Relaxed structures: Co3PdB2

A uniaxial stress strained Co3PdB2 along [001]. Positive strain is tensile. Indices refer to the conventional cell of the ordered crystal (Fmm2). On the tetragonal axes of the simpler crystal in which Co and Pd aren't told apart, [001] is of the type <110>. The atoms and the rest of the lattice relaxed, so that the only stress is the imposed one.

Co3PdB2 (Fmm2), -3% uniaxial strain along [001], spin-polarized, relaxed in PBEsol (VASP):
{"group": "Fmm2", "cell": {"a": 4.379, "b": 7.259, "c": 6.895}, "sites": [["B", "8b", 0.25, 0.25, 0.2558], ["Co", "4a", 0, 0, 0.3204], ["Co", "8c", 0, 0.1686, 0.0018], ["Pd", "4a", 0, 0, 0.6644]]}

Co3PdB2 (Fmm2), -1.5% uniaxial strain along [001], spin-polarized, relaxed in PBEsol (VASP):
{"group": "Fmm2", "cell": {"a": 4.345, "b": 7.228, "c": 7.002}, "sites": [["B", "8b", 0.25, 0.25, 0.2562], ["Co", "4a", 0, 0, 0.3224], ["Co", "8c", 0, 0.1681, 0.0013], ["Pd", "4a", 0, 0, 0.6628]]}

Co3PdB2 (Fmm2), +1.5% uniaxial strain along [001], spin-polarized, relaxed in PBEsol (VASP):
{"group": "Fmm2", "cell": {"a": 4.286, "b": 7.16, "c": 7.215}, "sites": [["B", "8b", 0.25, 0.25, 0.2426], ["Co", "4a", 0, 0, 0.6739], ["Co", "8c", 0, 0.1677, 0.0004], ["Pd", "4a", 0, 0, 0.3401]]}

Co3PdB2 (Fmm2), +3% uniaxial strain along [001], spin-polarized, relaxed in PBEsol (VASP):
{"group": "Fmm2", "cell": {"a": 4.262, "b": 7.122, "c": 7.321}, "sites": [["B", "8b", 0.25, 0.25, 0.2418], ["Co", "4a", 0, 0, 0.6721], ["Co", "8c", 0, 0.1677, 0.0014], ["Pd", "4a", 0, 0, 0.3414]]}

Co3PdB2 (Fmm2), +3% uniaxial strain along [001], other dimensions held, spin-polarized, relaxed in PBEsol (VASP):
{"group": "Fmm2", "cell": {"a": 4.313, "b": 7.196, "c": 7.321}, "sites": [["B", "8b", 0.25, 0.25, 0.2423], ["Co", "4a", 0, 0, 0.6733], ["Co", "8c", 0, 0.1684, 0.0009], ["Pd", "4a", 0, 0, 0.3403]]}
